Relaxed structures: WIr3

In WIr3, one W atom in 6 was replaced by Ag, Sn or Pb. All runs used one cell of 24 atoms, in which the atoms and the lattice relaxed.

Ag substituting for W in WIr3 (P63/mmc), 1 in 6, relaxed in r2SCAN:
{"group": "R32", "cell": {"a": 9.536, "c": 13.267}, "sites": [["Ag", "3a", 0, 0, 0], ["Ir", "9d", 0, 0.5017, 0], ["Ir", "9e", 0, 0.8326, 0.5], ["Ir", "18f", 0.0004, 0.8309, 0.1702], ["Ir", "18f", 0.0044, 0.5027, 0.3326], ["W", "6c", 0, 0, 0.3313], ["W", "9e", 0, 0.3345, 0.5]]}

Ag substituting for W in WIr3 (P63/mmc), 1 in 6, relaxed in PBEsol:
{"group": "R32", "cell": {"a": 9.501, "c": 13.216}, "sites": [["Ag", "3a", 0, 0, 0], ["Ir", "9d", 0, 0.5016, 0], ["Ir", "9e", 0, 0.8325, 0.5], ["Ir", "18f", 0.0004, 0.8311, 0.1699], ["Ir", "18f", 0.004, 0.5026, 0.3327], ["W", "6c", 0, 0, 0.3316], ["W", "9e", 0, 0.3344, 0.5]]}

Ag substituting for W in WIr3 (P63/mmc), 1 in 6, relaxed in r2SCAN+rVV10:
{"group": "R32", "cell": {"a": 9.508, "c": 13.232}, "sites": [["Ag", "3a", 0, 0, 0], ["Ir", "9d", 0, 0.5017, 0], ["Ir", "9e", 0, 0.8326, 0.5], ["Ir", "18f", 0.0004, 0.831, 0.1701], ["Ir", "18f", 0.0041, 0.5026, 0.3326], ["W", "6c", 0, 0, 0.3313], ["W", "9e", 0, 0.3345, 0.5]]}

Ag substituting for W in WIr3 (P63/mmc), 1 in 6, relaxed in HSE06:
{"group": "R32", "cell": {"a": 9.492, "c": 13.213}, "sites": [["Ag", "3b", 0, 0, 0.5], ["Ir", "9d", 0, 0.8326, 0], ["Ir", "9e", 0, 0.502, 0.5], ["Ir", "18f", 0.0004, 0.8306, 0.6704], ["Ir", "18f", 0.0047, 0.5031, 0.8326], ["W", "6c", 0, 0, 0.1691], ["W", "9d", 0, 0.3347, 0]]}

Sn substituting for W in WIr3 (P63/mmc), 1 in 6, relaxed in r2SCAN:
{"group": "R32", "cell": {"a": 9.567, "c": 13.258}, "sites": [["Ir", "9d", 0, 0.5012, 0], ["Ir", "9e", 0, 0.8333, 0.5], ["Ir", "18f", 0.0004, 0.8301, 0.1691], ["Ir", "18f", 0.006, 0.5023, 0.3329], ["Sn", "3a", 0, 0, 0], ["W", "6c", 0, 0, 0.3315], ["W", "9e", 0, 0.3334, 0.5]]}

Sn substituting for W in WIr3 (P63/mmc), 1 in 6, relaxed in PBEsol:
{"group": "R32", "cell": {"a": 9.533, "c": 13.216}, "sites": [["Ir", "9d", 0, 0.5012, 0], ["Ir", "9e", 0, 0.8332, 0.5], ["Ir", "18f", 0.0004, 0.8301, 0.169], ["Ir", "18f", 0.0059, 0.5024, 0.3329], ["Sn", "3a", 0, 0, 0], ["W", "6c", 0, 0, 0.3316], ["W", "9e", 0, 0.3335, 0.5]]}

Sn substituting for W in WIr3 (P63/mmc), 1 in 6, relaxed in r2SCAN+rVV10:
{"group": "R32", "cell": {"a": 9.539, "c": 13.225}, "sites": [["Ir", "9d", 0, 0.5012, 0], ["Ir", "9e", 0, 0.8332, 0.5], ["Ir", "18f", 0.0004, 0.8302, 0.169], ["Ir", "18f", 0.0058, 0.5023, 0.3329], ["Sn", "3a", 0, 0, 0], ["W", "6c", 0, 0, 0.3316], ["W", "9e", 0, 0.3334, 0.5]]}

Sn substituting for W in WIr3 (P63/mmc), 1 in 6, relaxed in HSE06:
{"group": "R32", "cell": {"a": 9.525, "c": 13.194}, "sites": [["Ir", "9d", 0, 0.5013, 0], ["Ir", "9e", 0, 0.8331, 0.5], ["Ir", "18f", 0.0004, 0.83, 0.1692], ["Ir", "18f", 0.0061, 0.5023, 0.3329], ["Sn", "3a", 0, 0, 0], ["W", "6c", 0, 0, 0.3315], ["W", "9e", 0, 0.3334, 0.5]]}

Pb substituting for W in WIr3 (P63/mmc), 1 in 6, relaxed in r2SCAN:
{"group": "R32", "cell": {"a": 9.587, "c": 13.304}, "sites": [["Ir", "9d", 0, 0.8336, 0], ["Ir", "9e", 0, 0.5016, 0.5], ["Ir", "18f", 0.0007, 0.8292, 0.6702], ["Ir", "18f", 0.0084, 0.5032, 0.8326], ["Pb", "3b", 0, 0, 0.5], ["W", "6c", 0, 0, 0.1684], ["W", "9d", 0, 0.3335, 0]]}

Pb substituting for W in WIr3 (P63/mmc), 1 in 6, relaxed in PBEsol:
{"group": "R32", "cell": {"a": 9.551, "c": 13.259}, "sites": [["Ir", "9d", 0, 0.5015, 0], ["Ir", "9e", 0, 0.8335, 0.5], ["Ir", "18f", 0.0007, 0.8291, 0.1701], ["Ir", "18f", 0.0081, 0.5033, 0.3326], ["Pb", "3a", 0, 0, 0], ["W", "6c", 0, 0, 0.3317], ["W", "9e", 0, 0.3336, 0.5]]}

Pb substituting for W in WIr3 (P63/mmc), 1 in 6, relaxed in r2SCAN+rVV10:
{"group": "R32", "cell": {"a": 9.558, "c": 13.269}, "sites": [["Ir", "9d", 0, 0.5016, 0], ["Ir", "9e", 0, 0.8335, 0.5], ["Ir", "18f", 0.0007, 0.8293, 0.1701], ["Ir", "18f", 0.0081, 0.5032, 0.3326], ["Pb", "3a", 0, 0, 0], ["W", "6c", 0, 0, 0.3317], ["W", "9e", 0, 0.3335, 0.5]]}

Pb substituting for W in WIr3 (P63/mmc), 1 in 6, relaxed in HSE06:
{"group": "R32", "cell": {"a": 9.543, "c": 13.239}, "sites": [["Ir", "9d", 0, 0.5017, 0], ["Ir", "9e", 0, 0.8333, 0.5], ["Ir", "18f", 0.0007, 0.8292, 0.1702], ["Ir", "18f", 0.0083, 0.5032, 0.3326], ["Pb", "3a", 0, 0, 0], ["W", "6c", 0, 0, 0.3316], ["W", "9e", 0, 0.3335, 0.5]]}
